Hf3P4 (C2/m)

This crystal was derived from Hf3N4 (C2/m) by replacing N by P.

How was it computed?
Structure relaxed by r2SCAN in the program VASP. Relaxed separately: PBEsol (GPAW), the machine-learned potential PET-MAD-S 1.6 and SOGGA11 (VASP).

Computing times, on virtual CPUs of a shared Intel Xeon server
Method | k-points | One run
r2SCAN (VASP) | 11×11×7 | not given
PBEsol (GPAW) | 11×11×7 | 8.8 min on 8 CPUs
SOGGA11 (VASP) | 11×11×7 | not given
HSE06 (VASP) | 6×6×4 | not given
PET-MAD-S 1.6 | n/a | under 1 s on 1 CPU
One run is the wall time to compute the 7-atom cell from scratch, at fixed geometry with those k-points, plus any analysis of its bands, orbitals and charges, which differs between methods.

The formation energy's elemental references include orthorhombic P. SOGGA11 is a GGA of the Minnesota family, which keeps the gradient expansion to second order and was otherwise fitted to molecules. The density of states is a broadened average over interpolated bands, and can be 20% or more from the value at the Fermi level itself.

Where are the atoms?
{"space_group": "C2/m (No. 12)", "abc_angstrom": [12.303, 3.684, 6.401], "angles": [90, 101.43, 90], "sites": [["P", "4i", 0.1283, 0, 0.3689], ["P", "4i", 0.3788, 0, 0.131], ["Hf", "2a", 0, 0, 0], ["Hf", "4i", 0.2476, 0, 0.7443]]}

What does the calculation predict?
Property | r2SCAN | PBEsol | PET-MAD-S 1.6 | SOGGA11
Formation energy (eV/atom) | −1.146 | −1.022 | −1.184 | −1.238
Volume per atom (Å³) | 20.31 | 19.55 | 19.95 | 21.08
Bulk modulus (GPa) | n/a | n/a | 82 | n/a
Density of states at E_F (states/eV per atom) | 0.16 | 0.22 | n/a | 0.17

It has no band gap in r2SCAN, and the states at the Fermi level are mainly Hf d and P p.

What is known of its stability?
At 0 K, PET-MAD-S 1.6 finds no imaginary vibration in a supercell of 56 atoms.